Relaxed structures: Hf2ZrSe5Te

Sheets with different numbers of layers were taken from layered Hf2ZrSe5Te, stacked as in the bulk. Each sheet stands free in vacuum, and its atoms and in-plane lattice relaxed.

A sheet of Hf2ZrSe5Te (Cm), 1 layer, relaxed in PBE+D3(BJ) (VASP):
9
Lattice="9.9635 -0.0015 0 -0.7102 3.6958 0 0 0 16.4402" pbc="T T F"
Te 7.131 3.287 6.465
Se 4.252 0.817 6.772
Se 0.721 2.055 6.767
Hf 0.039 0.007 8.354
Hf 6.374 1.225 8.351
Zr 2.84 2.462 8.358
Se 8.527 1.639 9.872
Se 5.015 2.88 9.909
Se 2.115 0.406 9.953

A sheet of Hf2ZrSe5Te (Cm), 2 layers, relaxed in PBE+D3(BJ) (VASP):
18
Lattice="9.9424 -0.0004 0 -0.7083 3.6859 0 0 0 22.6441" pbc="T T F"
Te 7.122 3.28 6.445
Se 4.237 0.814 6.754
Se 0.707 2.047 6.761
Hf 6.36 1.222 8.328
Zr 2.828 2.454 8.343
Hf 0.03 0.006 8.357
Se 2.106 0.405 9.945
Se 8.497 1.633 9.879
Se 5.007 2.873 9.886
Te 4.281 0.823 12.723
Se 0.721 2.05 12.96
Se 7.111 3.277 12.964
Zr 0.001 0 14.531
Hf 6.447 1.239 14.576
Hf 2.817 2.452 14.592
Se 2.147 0.413 16.136
Se 4.978 2.868 16.103
Se 8.531 1.639 16.15
